Relaxed structures: SrO2

In SrO2, every Sr atom was replaced by Ca or Ba. Each began in the structure of SrO2, and the atoms and the lattice relaxed within its symmetry.

CaO2 (I4/mmm), held on the lattice of SrO2, relaxed in r2SCAN:
{"group": "I4/mmm", "cell": {"a": 3.538, "c": 6.674}, "sites": [["Ca", "2a", 0, 0, 0], ["O", "4e", 0, 0, 0.3878]]}
